Crystal record: CaPdMnGe2 (I-4m2)

The starting structure is a calculated one from the Alexandria database (agm005016985).

Structure relaxed by r2SCAN in our DFT code. Also run on that structure: the hybrid HSE06 (our DFT code) and PBEsol+SOC (VASP). Relaxed separately: PBEsol (our DFT code).

Computing times, on virtual CPUs of a shared AMD EPYC server
Method | k-points | One run
r2SCAN (our DFT code) | 9×9×9 | 97 s on 1 CPU
r2SCAN (VASP) | 9×9×9 | not given
PBEsol (our DFT code) | 9×9×9 | 58 s on 1 CPU
PBEsol+SOC (VASP) | 9×9×9 | not given
MS0 (VASP) | 9×9×9 | not given
r2SCAN+rVV10 (our DFT code) | 9×9×9 | 2.5 min on 2 CPUs
HSE06 (our DFT code) | 9×9×9 | 80 s on 12 CPUs
PBEsol+DMFT (w2dynamics) | 8×8×8 | not given
One run is the wall time to compute the 5-atom cell from scratch, at fixed geometry with those k-points, plus any analysis of its bands, orbitals and charges, which differs between methods. DMFT's k-points and times are for primitive cells, which can have fewer atoms, and one run covers its bands and all the iterations of its loop.

r2SCAN tends to overstate a metal's moments. The formation energy's elemental references include antiferromagnetic fcc Mn. HSE06 tends to make a metal's bands too wide and its moments too large, so a GGA is often nearer to measurement. The density of states is a broadened average over interpolated bands, and can be 20% or more from the value at the Fermi level itself. Bulk CaPdMnGe2 was computed with parallel spins. At its relaxed geometry under PBEsol, the lower of two antiparallel starts ends about 65 meV per magnetic atom higher, and no other order was tried. That test may not hold for r2SCAN, which finds much larger moments.

The crystal is tetragonal (I-4m2). Its primitive cell in POSCAR format:
CaPdMnGe2
1.0
4.1954 0 0
0 4.1954 0
-2.0977 -2.0977 5.321
Ca Mn Ge Pd
1 1 2 1
Direct
0 0 0
0.75 0.25 0.5
0.382 0.382 0.7641
0.618 0.618 0.2359
0.25 0.75 0.5

Property | Method and value
Formation energy (eV/atom) | r2SCAN gives −0.632, PBEsol gives −0.535
Spin moment per atom (μB) | r2SCAN gives 0.73, HSE06 gives 0.79, PBEsol gives 0.59, PBEsol+SOC gives 0.64
Volume per atom (Å³) | r2SCAN gives 18.73, PBEsol gives 17.86
Bulk modulus (GPa) | PBEsol gives 85
Density of states at E_F (states/eV per atom) | r2SCAN gives 0.41, HSE06 gives 0.34, PBEsol gives 0.58, PBEsol+SOC gives 0.54
Shear modulus (GPa) | PBEsol gives 38

It has no band gap in r2SCAN. It has none in HSE06 either. The machine-learned potential SevenNet-0 disagrees on the shear modulus, giving 19 GPa. Dynamical mean-field theory (PBEsol+DMFT in w2dynamics; U = 6 eV and J = 0.76 eV on Mn d; U = 5.1 eV and J = 0.7 eV on Pd d) describes the paramagnet at 600 K. Such results depend on U and J. The paramagnet is a bad metal, in which d electrons of Mn scatter too strongly to form quasiparticles, so it has no mass enhancement. It has unscreened d moments of up to 3.2 μB.

At 0 K, PBEsol finds no imaginary vibration at the zone centre.